Relaxed structures: Si2CGe

In Si2CGe, a fraction x of the Ge atoms was replaced by Sn. Every composition used one cell of 8 atoms with 2 of these sites, and the atoms and the lattice relaxed.

Si2CGe (I-42d), relaxed in PBEsol (VASP):
{"group": "I-42d", "cell": {"a": 4.969, "c": 9.603}, "sites": [["C", "4b", 0, 0, 0.5], ["Ge", "4a", 0, 0, 0], ["Si", "8d", 0.1774, 0.25, 0.625]]}

Si2CGe (I-42d), relaxed in r2SCAN+D3(BJ) (VASP):
{"group": "I-42d", "cell": {"a": 4.959, "c": 9.613}, "sites": [["C", "4b", 0, 0, 0.5], ["Ge", "4a", 0, 0, 0], ["Si", "8d", 0.1789, 0.25, 0.625]]}

Si4C2SnGe (I-4), relaxed in r2SCAN+D3(BJ) (VASP):
{"group": "I-4", "cell": {"a": 5.097, "c": 9.717}, "sites": [["C", "2b", 0, 0, 0.5], ["C", "2d", 0, 0.5, 0.75], ["Ge", "2a", 0, 0, 0], ["Si", "8g", 0.1649, 0.2612, 0.6209], ["Sn", "2c", 0, 0.5, 0.25]]}

Si4C2SnGe (I-4), relaxed in LDA (CP2K):
{"group": "I-4", "cell": {"a": 5.046, "c": 9.634}, "sites": [["C", "2b", 0, 0, 0.5], ["C", "2d", 0, 0.5, 0.75], ["Ge", "2a", 0, 0, 0], ["Si", "8g", 0.1656, 0.2602, 0.6211], ["Sn", "2c", 0, 0.5, 0.25]]}

Si2CSn (I-42d), relaxed in r2SCAN+D3(BJ) (VASP):
{"group": "I-42d", "cell": {"a": 5.233, "c": 9.793}, "sites": [["C", "4b", 0, 0, 0.5], ["Si", "8d", 0.1513, 0.25, 0.625], ["Sn", "4a", 0, 0, 0]]}

Si2CSn (I-42d), relaxed in LDA (CP2K):
{"group": "I-42d", "cell": {"a": 5.167, "c": 9.719}, "sites": [["C", "4b", 0, 0, 0.5], ["Si", "8d", 0.1527, 0.25, 0.625], ["Sn", "4a", 0, 0, 0]]}
